Orthorhombic NbZr2SnO8 from first principles

NbZr2SnO8 was built from HfZr2TiO8 (Amm2; itself made from HfO2 by substitution) by replacing Ti by Sn, then replacing Hf by Nb.

How was it computed?
VASP relaxed the cell in PBEsol, with PBE PAW potentials (O, Zr_sv, Nb_sv, Sn_d), a 520 eV cutoff, Gaussian smearing of 0.1 eV. A copy was also relaxed with the machine-learned potential MACE-MPA-0.

Computing times, on virtual CPUs of a shared server
Method | k-points | One run
PBEsol (VASP) | 10×6×6 | 4.4 min on 2 CPUs
LAK (VASP) | 10×6×6 | 3.6 min on 8 CPUs
MACE-MPA-0 | n/a | under 1 s on 1 CPU
One run is the wall time to compute the 12-atom cell from scratch, at fixed geometry with those k-points, plus any analysis of its bands, orbitals and charges, which differs between methods.

A machine-learned potential finds that this structure, once disturbed, distorts and gains at least 25 meV per atom. The density of states is a broadened average over interpolated bands, and can be 20% or more from the value at the Fermi level itself. The orbitals' densities at the program's own Fermi level add up to more than the PBEsol density of states. Two such values in three are over 10% too low, and some by half.

Where are the atoms?
The crystal is orthorhombic (Amm2). Its primitive cell in extended XYZ format, in Å:
12
Lattice="0 3.5823 0 5.2368 0 3.6161 5.2368 0 -3.6161" pbc="T T T"
O 3.663 1.791 0
O 4.236 0 -1.678
O 6.881 0 1.552
O 1.114 1.791 0
O 8.843 1.791 0
O 4.236 0 1.678
O 6.881 0 -1.552
O 6.11 1.791 0
Sn 10.401 0 0
Zr 2.613 1.791 -1.776
Zr 2.613 1.791 1.776
Nb 5.251 0 0

What does the calculation predict?
Property | Method and value
Formation energy (eV/atom) | PBEsol gives −2.811, MACE-MPA-0 gives −2.806
Volume per atom (Å³) | PBEsol gives 11.31, MACE-MPA-0 gives 11.81
Density of states within 0.4 eV of E_F (states/eV per atom) | PBEsol gives 0.21

It has no band gap in PBEsol, and the states at the Fermi level are mainly Nb d, O p and Sn s.

What is known of its stability?
At 0 K, MACE-MPA-0 finds it unstable, with imaginary vibration at the zone centre (down to 76i cm⁻¹).